Sc2Ga2ZnCdO8 (Pm)

Sc2Ga2ZnCdO8 was built from InGaZnO4 (R3m) by replacing In by Sc, then replacing 50% of the Zn by Cd in an ordered pattern.

The geometry is from PBEsol (VASP, 520 eV cutoff) under symmetry constraints. Single-point runs followed with mBJ (VASP). Values from the machine-learned potential SevenNet-0 follow a separate relaxation.

Computing times, on virtual CPUs of a shared server
Method | k-points | One run
PBEsol (VASP) | 8×5×3 | 5.2 min on 2 CPUs
mBJ (VASP) | 8×5×3 | 3.7 min on 8 CPUs
SevenNet-0 | n/a | under 1 s on 1 CPU
One run is the wall time to compute the 14-atom cell from scratch, at fixed geometry with those k-points, plus any analysis of its bands, orbitals and charges, which differs between methods.

In PBEsol, the valence edge lies off the points of symmetry and was only roughly located, which at times puts the hole mass 10% or more off.

Property | Method and value
Band gap (eV) | PBEsol gives 2.05, mBJ gives 3.79
Formation energy (eV/atom) | PBEsol gives −2.347, SevenNet-0 gives −2.293
Volume per atom (Å³) | PBEsol gives 11.78, SevenNet-0 gives 12.22
Bulk modulus (GPa) | SevenNet-0 gives 151
Harmonic-mean electron mass (m_e) | PBEsol gives 0.327
Harmonic-mean hole mass (m_e) | PBEsol gives 3.45

In PBEsol the gap is nearly direct in this ordered cell; the valence edge is mainly O p.

At 0 K, SevenNet-0 finds no imaginary vibration in a supercell of 28 atoms.

data_Sc2Ga2ZnCdO8
_symmetry_space_group_name_H-M 'Pm'
_symmetry_Int_Tables_number 6
_cell_length_a 5.774
_cell_length_b 3.297
_cell_length_c 8.876
_cell_angle_alpha 90
_cell_angle_beta 102.63
_cell_angle_gamma 90
loop_
_atom_site_label
_atom_site_fract_x
_atom_site_fract_y
_atom_site_fract_z
O1 0.8088 0.5 0.9148
O2 0.2995 0 0.8932
O3 0.6985 0 0.1302
O4 0.2227 0.5 0.1272
O5 0.6148 0.5 0.3617
O6 0.1088 0 0.3273
O7 0.8883 0 0.5744
O8 0.335 0.5 0.5794
Cd1 0.7213 0.5 0.6681
Zn1 0.2246 0 0.6689
Ga1 0.7832 0 0.3538
Ga2 0.2832 0.5 0.3549
Sc1 0.5013 0.5 0.0105
Sc2 0.0099 0 0.0355